Relaxed structures: Li4BaBi2

Films of Li4BaBi2 were cut with (11-20) or (10-11) faces. Each has the bulk's composition, and bare surfaces. Indices refer to the conventional cell of the ordered crystal (R-3m). The in-plane lattice was held at the bulk's, and all atoms relaxed.

The (11-20) surface of Li4BaBi2 (R-3m), 12.1 Å film, relaxed in HSE06:
35
Lattice="9.3268 0.022 0 -2.5419 8.0084 0 0 0 22.6508" pbc="T T F"
Bi 1.731 2.192 6.49
Bi 5.054 5.839 6.49
Li 6.389 0.217 6.574
Ba -1.271 4.004 6.574
Li 0.396 7.814 6.574
Li 4.37 3.046 6.681
Li 2.415 4.984 6.681
Ba 0 0 8.808
Bi 6.233 1.93 8.826
Bi 0.552 6.1 8.826
Li 3.415 1.233 8.932
Li 1.661 3.489 8.937
Li 5.124 4.541 8.937
Li 3.37 6.798 8.932
Li 6.348 0.499 11.325
Bi 1.799 2.069 11.325
Li 4.521 2.942 11.325
Ba -1.271 4.004 11.325
Li 2.264 5.088 11.325
Bi 4.986 5.961 11.325
Li 0.437 7.532 11.325
Li 3.415 1.233 13.719
Li 1.661 3.489 13.714
Li 5.124 4.541 13.714
Li 3.37 6.798 13.719
Ba 0 0 13.843
Bi 6.233 1.93 13.824
Bi 0.552 6.1 13.824
Li 4.37 3.046 15.97
Li 2.415 4.984 15.97
Li 6.389 0.217 16.076
Ba -1.271 4.004 16.076
Li 0.396 7.814 16.076
Bi 1.731 2.192 16.161
Bi 5.054 5.839 16.161

The (11-20) surface of Li4BaBi2 (R-3m), 12.1 Å film, relaxed in PBEsol:
35
Lattice="9.2088 0 0 -2.5285 7.9662 0 0 0 22.6508" pbc="T T F"
Bi 1.681 2.164 6.521
Bi 4.999 5.802 6.521
Li 6.302 0.223 6.566
Ba -1.264 3.983 6.612
Li 0.378 7.743 6.566
Li 4.32 3.003 6.686
Li 2.36 4.963 6.686
Ba 0 0 8.835
Bi 6.173 1.913 8.844
Bi 0.508 6.053 8.844
Li 3.375 1.197 8.938
Li 3.305 6.769 8.938
Li 1.658 3.473 8.955
Li 5.023 4.493 8.955
Li 6.247 0.48 11.325
Bi 1.747 2.038 11.325
Li 4.459 2.905 11.325
Ba -1.264 3.983 11.325
Li 2.221 5.061 11.325
Bi 4.933 5.928 11.325
Li 0.433 7.486 11.325
Li 3.375 1.197 13.713
Li 1.658 3.473 13.696
Li 5.023 4.493 13.696
Li 3.305 6.769 13.713
Ba 0 0 13.816
Bi 6.173 1.913 13.807
Bi 0.508 6.053 13.807
Li 4.32 3.003 15.964
Ba -1.264 3.983 16.038
Li 2.36 4.963 15.964
Li 6.302 0.223 16.085
Bi 1.681 2.164 16.13
Bi 4.999 5.802 16.13
Li 0.378 7.743 16.085

The (11-20) surface of Li4BaBi2 (R-3m), 12.1 Å film, relaxed in r2SCAN:
35
Lattice="9.3659 0.0216 0 -2.553 8.0432 0 0 0 22.6508" pbc="T T F"
Li 6.433 0.223 6.546
Bi 1.738 2.202 6.483
Bi 5.075 5.863 6.483
Li 0.38 7.842 6.546
Ba -1.276 4.022 6.551
Li 4.389 3.058 6.654
Li 2.424 5.007 6.654
Ba 0 0 8.799
Bi 6.269 1.941 8.815
Bi 0.544 6.124 8.815
Li 3.438 1.236 8.921
Li 1.649 3.501 8.929
Li 5.164 4.564 8.929
Li 3.375 6.829 8.921
Li 6.401 0.509 11.325
Bi 1.806 2.078 11.325
Li 4.538 2.954 11.325
Ba -1.276 4.022 11.325
Li 2.275 5.111 11.325
Bi 5.007 5.987 11.325
Li 0.412 7.556 11.325
Li 3.438 1.236 13.73
Li 1.649 3.501 13.722
Li 5.164 4.564 13.722
Li 3.375 6.829 13.73
Bi 6.269 1.941 13.836
Bi 0.544 6.124 13.836
Ba 0 0 13.852
Li 4.389 3.058 15.997
Li 2.424 5.007 15.997
Li 6.433 0.223 16.105
Ba -1.276 4.022 16.099
Li 0.38 7.842 16.105
Bi 1.738 2.202 16.168
Bi 5.075 5.863 16.168

The (11-20) surface of Li4BaBi2 (R-3m), 12.1 Å film, relaxed in r2SCAN+D3(BJ):
35
Lattice="9.265 0.0182 0 -2.5282 7.9652 0 0 0 22.6508" pbc="T T F"
Bi 1.723 2.166 6.502
Bi 5.014 5.818 6.502
Li 6.336 0.236 6.573
Ba -1.264 3.983 6.559
Li 0.401 7.747 6.573
Li 4.348 3.022 6.685
Li 2.388 4.961 6.685
Ba 0 0 8.823
Bi 6.198 1.928 8.84
Bi 0.539 6.055 8.84
Li 3.406 1.208 8.942
Li 1.65 3.462 8.944
Li 5.087 4.521 8.944
Li 3.331 6.775 8.942
Li 6.309 0.505 11.325
Bi 1.79 2.05 11.325
Li 4.493 2.926 11.325
Ba -1.264 3.983 11.325
Li 2.244 5.057 11.325
Bi 4.947 5.934 11.325
Li 0.428 7.478 11.325
Li 3.406 1.208 13.709
Li 1.65 3.462 13.707
Li 5.087 4.521 13.707
Li 3.331 6.775 13.709
Ba 0 0 13.828
Bi 6.198 1.928 13.811
Bi 0.539 6.055 13.811
Li 4.348 3.022 15.966
Li 2.388 4.961 15.966
Li 6.336 0.236 16.078
Bi 1.723 2.166 16.149
Ba -1.264 3.983 16.092
Bi 5.014 5.818 16.149
Li 0.401 7.747 16.078

The (10-11) surface of Li4BaBi2 (R-3m), 12.4 Å film, relaxed in HSE06:
21
Lattice="4.8509 0 0 -2.4255 9.006 0 0 0 24.8481" pbc="T T F"
Li 0 6.342 6.224
Bi 2.425 7.149 7.289
Li 2.425 4.444 7.951
Ba 2.425 0.591 8.278
Li 0 6.06 8.977
Bi 0 3.186 9.166
Li 2.425 7.222 10.116
Li 2.425 3.663 10.609
Bi 0 7.803 11.442
Li 0 4.926 11.819
Ba 0 1.328 12.424
Li 2.425 6.735 13.029
Bi 2.425 3.858 13.406
Li 0 7.998 14.239
Li 0 4.439 14.732
Bi 2.425 8.475 15.683
Li 2.425 5.601 15.871
Ba 2.425 2.064 16.57
Li 0 7.217 16.897
Bi 0 4.512 17.56
Li 2.425 5.319 18.624

The (10-11) surface of Li4BaBi2 (R-3m), 12.4 Å film, relaxed in PBEsol:
21
Lattice="4.8254 0 0 -2.4127 8.8871 0 0 0 24.8481" pbc="T T F"
Li 0 6.091 6.308
Bi 2.413 7.023 7.337
Li 2.413 4.327 7.964
Ba 2.413 0.532 8.292
Li 0 5.95 9.026
Bi 0 3.084 9.173
Li 2.413 7.086 10.151
Li 2.413 3.588 10.607
Bi 0 7.723 11.454
Li 0 4.854 11.819
Ba 0 1.31 12.424
Li 2.413 6.653 13.029
Bi 2.413 3.784 13.394
Li 0 7.919 14.241
Li 0 4.421 14.697
Bi 2.413 8.423 15.675
Li 2.413 5.557 15.822
Ba 2.413 2.088 16.556
Li 0 7.181 16.884
Bi 0 4.484 17.511
Li 2.413 5.416 18.54

The (10-11) surface of Li4BaBi2 (R-3m), 12.4 Å film, relaxed in r2SCAN:
21
Lattice="4.872 0 0 -2.436 9.0436 0 0 0 24.8481" pbc="T T F"
Li 0 6.415 6.167
Bi 2.436 7.18 7.269
Li 2.436 4.459 7.922
Ba 2.436 0.597 8.265
Li 0 6.077 8.949
Bi 0 3.192 9.163
Li 2.436 7.277 10.1
Li 2.436 3.661 10.606
Bi 0 7.84 11.433
Li 0 4.953 11.819
Ba 0 1.333 12.424
Li 2.436 6.757 13.029
Bi 2.436 3.87 13.415
Li 0 8.049 14.243
Li 0 4.432 14.748
Bi 2.436 8.517 15.685
Li 2.436 5.633 15.9
Ba 2.436 2.069 16.583
Li 0 7.251 16.926
Bi 0 4.53 17.579
Li 2.436 5.294 18.681

The (10-11) surface of Li4BaBi2 (R-3m), 12.4 Å film, relaxed in r2SCAN+D3(BJ):
21
Lattice="4.8248 0 0 -2.4124 8.9454 0 0 0 24.8481" pbc="T T F"
Li 0 6.266 6.22
Bi 2.412 7.089 7.3
Li 2.412 4.396 7.958
Ba 2.412 0.589 8.272
Li 0 6.015 8.982
Bi 0 3.156 9.187
Li 2.412 7.179 10.119
Li 2.412 3.636 10.62
Bi 0 7.752 11.44
Li 0 4.899 11.829
Ba 0 1.319 12.424
Li 2.412 6.684 13.019
Bi 2.412 3.83 13.408
Li 0 7.947 14.228
Li 0 4.403 14.729
Bi 2.412 8.427 15.661
Li 2.412 5.568 15.866
Ba 2.412 2.048 16.576
Li 0 7.187 16.89
Bi 0 4.493 17.548
Li 2.412 5.317 18.628
